RbKPtH2 (R3m)

This crystal was modelled from Rb2PtH2 (R-3m) by replacing 50% of the Rb by K in an ordered pattern.

We optimised the atoms and lattice with plane-wave r2SCAN in our DFT code, keeping the symmetry. We then ran the hybrid HSE06 (VASP) and RPA@r2SCAN (VASP) on the result. For comparison we relaxed it with PBEsol (VASP).

Computing times, on virtual CPUs of a shared AMD EPYC server
Method | k-points | One run
r2SCAN (our DFT code) | 6×6×6 | 34 s on 1 CPU
PBEsol (VASP) | 6×6×6 | not given
r2SCAN+rVV10 (VASP) | 6×6×6 | not given
HSE06 (VASP) | 3×3×3 | not given
HISS (our DFT code) | 3×3×3 | 29 s on 1 CPU
RPA@r2SCAN (VASP) | n/a | not given
One run is the wall time to compute the 5-atom cell from scratch, at fixed geometry with those k-points, plus any analysis of its bands, orbitals and charges, which differs between methods. The RPA's time for a cell covers about twenty starts of its program, on the primitive cell and several k-meshes, which count as one run.

Spin-orbit coupling is left out of the properties listed below, though the crystal holds Pt. The RPA's numerical error is about 5 meV per atom in a crystal with a clear gap and 15 in one without, or at times three times that, so it doesn't resolve smaller differences.

The crystal is trigonal, R3m (No. 160, hexagonal axes), with a = 5.139 Å, c = 17.572 Å. Its sites are H 3a (0, 0, 0.0943), 3a (0, 0, 0.9058); Rb 3a (0, 0, 0.2528); K 3a (0, 0, 0.7465); Pt 3a (0, 0, 0.0006).

At 0 K, r2SCAN finds no imaginary vibration at the zone centre.

Property | Method and value
Band gap (eV) | r2SCAN gives 2.45, HSE06 gives 3.11, PBEsol gives 2.21
Formation energy (eV/atom) | r2SCAN gives −0.368, PBEsol gives −0.265, RPA@r2SCAN gives −0.316
Volume per atom (Å³) | r2SCAN gives 26.79, PBEsol gives 26.01
Mean static permittivity | r2SCAN gives 5.6, PBEsol gives 6.1
Bulk modulus (GPa) | PBEsol gives 15
Harmonic-mean electron mass (m_e) | r2SCAN gives 0.718, PBEsol gives 0.680
Mean electronic permittivity | r2SCAN gives 3.15, PBEsol gives 3.38
Shear modulus (GPa) | PBEsol gives 6
Debye temperature from elasticity (K) | PBEsol gives 136
Highest TO phonon at Γ (cm⁻¹) | r2SCAN gives 2047, PBEsol gives 2040

In r2SCAN the gap is nearly direct; the valence edge is mainly Pt d; the conduction edge is mainly K s and Rb s.